ZrV2O4 (Imma)

ZrV2O4 was derived from TiV2O4 (Fd-3m) by replacing Ti by Zr.

The geometry is from HSE06 (our DFT code, 420 eV cutoff) under symmetry constraints. Values from r2SCAN (our DFT code) and the machine-learned potential MACE-MPA-0 follow a separate relaxation.

Computing times, on virtual CPUs of a shared Intel Xeon server
Method | k-points | One run
HSE06 (our DFT code) | 3×3×3 | 81 s on 2 CPUs
r2SCAN (our DFT code) | 6×6×6 | 2.6 min on 1 CPU
r2SCAN (our DFT code, second run) | 6×6×6 | 97 s on 1 CPU
HSE06+BSE (VASP) | 5×5×5 | not given
MACE-MPA-0 | n/a | under 1 s on 1 CPU
PBEsol+DMFT (w2dynamics) | 8×8×8 | not given
One run is the wall time to compute the 14-atom cell from scratch, at fixed geometry with those k-points, plus any analysis of its bands, orbitals and charges, which differs between methods. Semilocal runs correct the energies, forces and stresses of HSE06 (our DFT code) for a coarse k-mesh, and a single run's time leaves them out. The time of a method with +BSE in its name includes its semilocal bands and screening, but not the run whose gap it borrows. DMFT's k-points and times are for primitive cells, which can have fewer atoms, and one run covers its bands and all the iterations of its loop.

The cell's proportions changed by 36% as it relaxed. To within 0.02 Å, the relaxed crystal has the higher symmetry I41/amd. In a test of crystals so near a higher symmetry, about one in twenty had stopped over 1 meV per atom short of its minimum. The HSE06 k-mesh is coarse, which can put its gap about 0.05 eV off. Bulk ZrV2O4 was computed with one antiparallel order, which can lower its symmetry. At its relaxed geometry under PBEsol, the parallel order ends about 305 meV per magnetic atom higher, and no other order was tried. That test may not hold for HSE06, which finds much larger moments.

The crystal is orthorhombic (Imma). Its primitive cell in extended XYZ format, in Å:
14
Lattice="0 4.6778 4.6778 3.353 0.0019 4.6759 3.353 4.6759 0.0019" pbc="T T T"
O 5.467 8.455 8.455
O 2.915 3.239 3.239
O 2.915 6.116 6.116
O 5.467 5.578 5.578
O 4.592 5.579 8.455
O 3.79 6.116 3.24
O 3.79 3.24 6.116
O 4.592 8.455 5.579
Zr 5.032 7.017 7.017
Zr 3.351 4.678 4.678
V 0.838 1.169 1.169
V 0.838 3.508 3.508
V 2.515 3.507 1.17
V 2.515 1.17 3.507

At 0 K, HSE06 finds no imaginary vibration at the zone centre, though PBEsol in our DFT code finds it unstable, with imaginary vibration at the zone centre (down to 122i cm⁻¹).

Method | Band gap (eV) | Formation energy (eV/atom) | Volume per atom (Å³) | Harmonic-mean electron mass (m_e)
HSE06 | 2.63 | −2.932 | 10.47 | n/a
r2SCAN | 1.27 | −2.856 | 10.46 | 1.087
MACE-MPA-0 | n/a | n/a | 11.09 | n/a

PBEsol in our DFT code disagrees on the band gap, giving 0.40 eV. Dynamical mean-field theory (PBEsol+DMFT in w2dynamics; U = 5.8 eV and J = 0.64 eV on V d; a static U of 8 eV on O p) describes the paramagnet at 600 K. Such results depend on U and J, and a gap is typically 0.6 eV off. The paramagnet is an insulator, whose states are 89% V d just below the gap and 42% just above. It has a gap of about 1.6 eV and unscreened d moments of up to 2.8 μB. Excitons were added by the Bethe-Salpeter equation (HSE06+BSE, in VASP), on r2SCAN bands moved rigidly to the gap of HSE06. In tests, such excitons' binding energies lay 10 to 90% above those of published calculations. The ions are held still. In a polar crystal their screening weakens the real binding, at times severalfold if it is well under 1 eV. In a magnet the binding energy is rough, and excitons that flip a spin are left out. In HSE06+BSE, the lowest direct exciton's binding energy is 0.52 eV. The binding energy counts from the smallest direct gap, and that exciton is dark or weak.